Relaxed structures: InGa5As6

One point defect at a time was put into InGa5As6: Ga vacancy (site 2 of 3); Ga vacancy (site 3 of 3). The perfect cell has 24 atoms. Its lattice was held, and the atoms relaxed.

InGa5As6 (P-4m2), relaxed in PBEsol:
{"group": "P-4m2", "cell": {"a": 4.051, "c": 17.198}, "sites": [["As", "2g", 0, 0.5, 0.0812], ["As", "2g", 0, 0.5, 0.4055], ["As", "2g", 0, 0.5, 0.7563], ["Ga", "1a", 0, 0, 0], ["Ga", "2e", 0, 0, 0.325], ["Ga", "2f", 0.5, 0.5, 0.1624], ["In", "1c", 0.5, 0.5, 0.5]]}

A neutral Ga vacancy (site 2 of 3) in InGa5As6 (P-4m2), 24-atom cell, relaxed in PBEsol:
23
Lattice="-4.0512 4.0512 0 -4.0512 -4.0512 0 4.0512 0 17.198" pbc="T T T"
Ga -4.051 0 0.158
Ga 0 0 0.158
As -6.077 0.043 1.566
As -2.026 -0.043 1.566
Ga -2.026 2.026 2.902
As -3.868 -2.026 3.984
As -4.234 2.026 3.984
Ga -4.051 0 5.42
Ga 0 0 5.42
As -6.077 -0.036 6.866
As -2.026 0.036 6.866
In -2.026 -2.026 8.484
In -2.026 2.026 8.558
As -0.021 -2.026 10.195
As 0.021 2.026 10.195
Ga -4.051 0 11.609
Ga 0 0 11.609
As -2.026 0.006 13.045
As 2.026 -0.006 13.045
Ga -2.026 -2.026 14.467
Ga -2.026 2.026 14.488
As -0.012 -2.026 15.899
As 0.012 2.026 15.899

A neutral Ga vacancy (site 2 of 3) in InGa5As6 (P-4m2), 24-atom cell, relaxed in r2SCAN:
23
Lattice="-4.0563 4.0563 0 -4.0563 -4.0563 0 4.0563 0 17.2491" pbc="T T T"
Ga -4.056 0 0.111
Ga 0 0 0.111
As -6.084 0.002 1.5
As -2.028 -0.002 1.5
Ga -2.028 2.028 2.876
As -3.955 -2.028 4.072
As -4.158 2.028 4.072
Ga -4.056 0 5.483
Ga 0 0 5.483
As -6.084 -0.018 6.925
As -2.028 0.018 6.925
In -2.028 -2.028 8.557
In -2.028 2.028 8.589
As -0.008 -2.028 10.242
As 0.008 2.028 10.242
Ga -4.056 0 11.647
Ga 0 0 11.647
As -2.028 0.001 13.073
As 2.028 -0.001 13.073
Ga -2.028 -2.028 14.496
Ga -2.028 2.028 14.497
As -0.003 -2.028 15.907
As 0.003 2.028 15.907

A neutral Ga vacancy (site 3 of 3) in InGa5As6 (P-4m2), 24-atom cell, relaxed in PBEsol:
23
Lattice="-4.0512 4.0512 0 -4.0512 -4.0512 0 4.0512 0 17.198" pbc="T T T"
Ga -4.051 0 0.074
Ga 0 0 0.06
As -6.083 0 1.493
As -2.02 0 1.493
Ga -2.026 -2.026 2.948
Ga -2.026 2.026 2.948
As -4.051 -1.951 4.347
As -4.051 1.951 4.347
Ga -4.051 0 5.867
As -6.364 0 6.721
As -1.738 0 6.721
In -2.026 -2.026 8.416
In -2.026 2.026 8.416
As 0 -2.048 10.122
As 0 2.048 10.122
Ga 0 0 11.512
Ga -4.051 0 11.552
As -2.018 0 12.976
As 2.018 0 12.976
Ga -2.026 -2.026 14.402
Ga -2.026 2.026 14.402
As 0 -2.024 15.836
As 0 2.024 15.836

A neutral Ga vacancy (site 3 of 3) in InGa5As6 (P-4m2), 24-atom cell, relaxed in r2SCAN:
23
Lattice="-4.0563 4.0563 0 -4.0563 -4.0563 0 4.0563 0 17.2491" pbc="T T T"
Ga 0 0 0.019
Ga -4.056 0 0.055
As -6.103 0 1.452
As -2.01 0 1.452
Ga -2.028 -2.028 2.902
Ga -2.028 2.028 2.902
As -4.056 -1.898 4.279
As -4.056 1.898 4.279
Ga -4.056 0 5.855
As -6.292 0 6.839
As -1.821 0 6.839
In -2.028 -2.028 8.498
In -2.028 2.028 8.498
As 0 -2.045 10.198
As 0 2.045 10.198
Ga -4.056 0 11.606
Ga 0 0 11.582
As -2.025 0 13.03
As 2.025 0 13.03
Ga -2.028 -2.028 14.443
Ga -2.028 2.028 14.443
As 0 -2.021 15.868
As 0 2.021 15.868
